Relaxed structures: La2CuO4

In La2CuO4, one Cu atom in 4 was replaced by Al or Ga. All runs used one cell of 28 atoms, in which the atoms and the lattice relaxed.

Al substituting for Cu in La2CuO4 (Cmce), 1 in 4, relaxed in r2SCAN:
28
Lattice="2.6704 -6.4645 0.0051 5.3631 0.0046 5.4987 -5.3541 -0.0098 5.4901" pbc="T T T"
Cu 0 0 0
O 1.319 -6.339 1.384
O 2.718 -2.128 2.53
La -0.037 -1.733 2.646
Cu -2.677 -0.005 2.745
Al 2.682 0.002 2.749
La 2.622 -4.62 2.802
O 0.073 -4.005 3.04
O 3.977 -0.107 4.047
O -1.336 -0.123 4.101
O 1.39 -0.142 4.05
O 2.691 -4.046 5.122
O -2.659 -4.053 5.258
La 0.005 -4.689 5.431
La 5.331 -4.697 5.467
La -2.652 -1.773 5.527
Cu 0.005 -0.003 5.494
La 2.674 -1.78 5.563
O 5.338 -2.417 5.736
O -0.011 -2.424 5.872
O -1.298 -6.363 6.947
O 1.289 -6.328 6.944
O 4.015 -6.347 6.893
O 2.607 -2.464 7.954
La 0.058 -1.85 8.192
La 2.717 -4.736 8.348
O -0.038 -4.342 8.464
O 1.36 -0.131 9.61

Al substituting for Cu in La2CuO4 (Cmce), 1 in 4, relaxed in PBEsol:
28
Lattice="2.6451 -6.4006 0.0025 5.3134 0.0072 5.4918 -5.3038 -0.0075 5.4827" pbc="T T T"
Cu 0 0 0
O 1.304 -6.26 1.376
O 2.679 -2.111 2.505
La -0.044 -1.713 2.634
Cu -2.652 -0.004 2.741
Al 2.657 0.004 2.746
La 2.587 -4.57 2.806
O 0.068 -3.964 3.063
O 3.953 -0.127 4.044
O -1.322 -0.117 4.096
O 1.367 -0.144 4.05
O 2.678 -3.999 5.097
O -2.637 -4.008 5.213
La 0.002 -4.645 5.414
La 5.279 -4.649 5.448
La -2.624 -1.752 5.529
Cu 0.005 0 5.487
La 2.653 -1.756 5.563
O 5.291 -2.393 5.764
O -0.023 -2.402 5.88
O -1.298 -6.274 6.933
O 1.288 -6.257 6.926
O 3.976 -6.284 6.881
O 2.587 -2.437 7.914
La 0.068 -1.831 8.171
La 2.699 -4.688 8.343
O -0.024 -4.29 8.472
O 1.35 -0.141 9.601

Al substituting for Cu in La2CuO4 (Cmce), 1 in 4, relaxed in HSE06:
28
Lattice="2.6614 -6.4101 -0.0046 5.3569 0.0179 5.546 -5.3499 -0.0071 5.5393" pbc="T T T"
Cu 0 0 0
O 1.287 -6.269 1.408
O 2.706 -2.119 2.495
La -0.02 -1.714 2.655
La 2.613 -4.577 2.841
Cu -2.675 -0.004 2.77
Al 2.678 0.009 2.773
O 0.092 -3.956 3.129
O 1.397 -0.167 4.079
O -1.349 -0.143 4.107
O 3.976 -0.133 4.064
O 2.717 -3.995 5.121
O -2.659 -4.005 5.239
La -0.016 -4.643 5.464
La 5.311 -4.648 5.485
Cu 0.003 0.005 5.543
La -2.643 -1.751 5.596
La 2.684 -1.757 5.616
O 5.327 -2.394 5.842
O -0.048 -2.404 5.959
O -1.308 -6.266 7.017
O 4.017 -6.257 6.974
O 1.271 -6.233 7.001
O 2.576 -2.443 7.952
La 0.056 -1.822 8.24
La 2.688 -4.685 8.426
O -0.038 -4.28 8.585
O 1.381 -0.131 9.673

Ga substituting for Cu in La2CuO4 (Cmce), 1 in 4, relaxed in r2SCAN:
28
Lattice="2.6822 -6.4665 0.0019 5.3769 0.0034 5.5616 -5.3698 -0.0037 5.5547" pbc="T T T"
Cu 0 0 0
O 1.324 -6.323 1.395
O 2.71 -2.201 2.492
La -0.053 -1.739 2.669
Cu -2.685 -0.002 2.777
Ga 2.688 0.002 2.781
La 2.621 -4.619 2.851
O 0.049 -4.003 3.111
O 1.361 -0.167 4.134
O 4.027 -0.157 4.123
O -1.342 -0.124 4.15
O -2.676 -4.035 5.248
O 2.7 -4.031 5.155
La 0.007 -4.684 5.47
La 5.354 -4.69 5.524
La -2.665 -1.777 5.594
La 2.683 -1.783 5.648
Cu 0.004 0 5.558
O 5.365 -2.432 5.87
O -0.01 -2.435 5.964
O -1.338 -6.31 6.995
O 1.329 -6.299 6.984
O 4.031 -6.343 6.968
O 2.64 -2.464 8.007
La 0.069 -1.848 8.267
La 2.742 -4.728 8.449
O -0.021 -4.266 8.626
O 1.366 -0.144 9.723

Ga substituting for Cu in La2CuO4 (Cmce), 1 in 4, relaxed in PBEsol:
28
Lattice="2.6525 -6.403 -0.0015 5.3257 0.0097 5.5568 -5.3195 -0.0045 5.5508" pbc="T T T"
Cu 0 0 0
O 1.304 -6.25 1.386
O 2.666 -2.185 2.467
La -0.054 -1.718 2.659
Cu -2.66 -0.002 2.775
Ga 2.663 0.005 2.778
La 2.578 -4.569 2.856
O 0.047 -3.962 3.13
O 1.34 -0.17 4.138
O 4.003 -0.175 4.12
O -1.328 -0.12 4.147
O 2.688 -3.984 5.134
O -2.65 -3.994 5.212
La -0.005 -4.641 5.455
La 5.292 -4.64 5.507
La -2.634 -1.758 5.599
Cu 0.003 0.003 5.554
La 2.664 -1.757 5.651
O 5.308 -2.404 5.894
O -0.029 -2.414 5.973
O 3.986 -6.277 6.959
O -1.344 -6.223 6.986
O 1.319 -6.228 6.968
O 2.611 -2.436 7.976
La 0.081 -1.829 8.25
La 2.713 -4.679 8.447
O -0.007 -4.213 8.639
O 1.355 -0.148 9.72

Ga substituting for Cu in La2CuO4 (Cmce), 1 in 4, relaxed in HSE06:
28
Lattice="2.6707 -6.4124 -0.0084 5.374 0.0207 5.6102 -5.37 -0.0045 5.6063" pbc="T T T"
Cu 0 0 0
O 1.285 -6.256 1.417
O 2.69 -2.183 2.457
La -0.032 -1.718 2.678
Cu -2.685 -0.002 2.803
Ga 2.687 0.01 2.805
La 2.602 -4.572 2.889
O 0.074 -3.952 3.193
O 4.034 -0.183 4.135
O 1.374 -0.192 4.171
O -1.353 -0.141 4.152
O -2.666 -3.989 5.236
O 2.737 -3.977 5.155
La -0.027 -4.64 5.503
La 5.323 -4.637 5.548
Cu 0.002 0.008 5.608
La -2.648 -1.759 5.66
La 2.702 -1.756 5.705
O 5.341 -2.408 5.972
O -0.062 -2.42 6.053
O 1.301 -6.204 7.037
O 4.027 -6.255 7.056
O -1.36 -6.213 7.073
O 2.601 -2.445 8.015
La 0.073 -1.824 8.319
La 2.707 -4.679 8.53
O -0.015 -4.213 8.751
O 1.39 -0.14 9.791
